Relaxed structures: HfSiC2

The amount of In in HfSiC2 was varied, by putting it in place of one Si atom in cells of 28 and 16 atoms. In each cell the atoms and the lattice relaxed.

In substituting for Si in HfSiC2 (R3m), 14.3% In, spin-polarized, relaxed in PBE (VASP):
{"group": "R3", "cell": {"a": 8.886, "c": 16.778}, "sites": [["C", "3a", 0, 0, 0.2125], ["C", "3a", 0, 0, 0.703], ["C", "9b", 0.0453, 0.2345, 0.8918], ["C", "9b", 0.053, 0.4434, 0.0448], ["C", "9b", 0.137, 0.7047, 0.7048], ["C", "9b", 0.1401, 0.7133, 0.2241], ["Hf", "3a", 0, 0, 0.8366], ["Hf", "9b", 0.0467, 0.2388, 0.5065], ["Hf", "9b", 0.1417, 0.7176, 0.8368], ["In", "3a", 0, 0, 0.3454], ["Si", "9b", 0.0356, 0.2295, 0.0048], ["Si", "9b", 0.1471, 0.712, 0.3372]]}
